Relaxed structures: CsYCdSe3

Shear strain was applied to CsYCdSe3 between [010] and [001]. The strain is the decrease of the right angle between them, in hundredths of a radian. Only the atoms relaxed in the strained cells.

CsYCdSe3 (Cmcm), +1.2% shear strain between [010] and [001], relaxed in PBEsol (VASP):
{"group": "C2/m", "cell": {"a": 15.859, "b": 4.22, "c": 10.975, "beta": 90.69}, "sites": [["Cd", "4i", 0.0397, 0.5, 0.7503], ["Cs", "4i", 0.2452, 0.5, 0.2486], ["Se", "4i", 0.0625, 0, 0.2511], ["Se", "4i", 0.1199, 0.5, 0.5461], ["Se", "4i", 0.1199, 0.5, 0.9571], ["Y", "2a", 0, 0, 0], ["Y", "2c", 0, 0, 0.5]]}

CsYCdSe3 (Cmcm), +2.4% shear strain between [010] and [001], relaxed in PBEsol (VASP):
{"group": "C2/m", "cell": {"a": 15.86, "b": 4.22, "c": 10.976, "beta": 91.38}, "sites": [["Cd", "4i", 0.0395, 0.5, 0.7506], ["Cs", "4i", 0.2453, 0.5, 0.2473], ["Se", "4i", 0.0626, 0, 0.2522], ["Se", "4i", 0.1198, 0.5, 0.5478], ["Se", "4i", 0.1198, 0.5, 0.9586], ["Y", "2a", 0, 0, 0], ["Y", "2c", 0, 0, 0.5]]}

CsYCdSe3 (Cmcm), +3.6% shear strain between [010] and [001], relaxed in PBEsol (VASP):
{"group": "C2/m", "cell": {"a": 15.861, "b": 4.22, "c": 10.977, "beta": 92.06}, "sites": [["Cd", "4i", 0.0392, 0.5, 0.7509], ["Cs", "4i", 0.2456, 0.5, 0.246], ["Se", "4i", 0.0629, 0, 0.2533], ["Se", "4i", 0.1197, 0.5, 0.5496], ["Se", "4i", 0.1198, 0.5, 0.96], ["Y", "2a", 0, 0, 0], ["Y", "2c", 0, 0, 0.5]]}
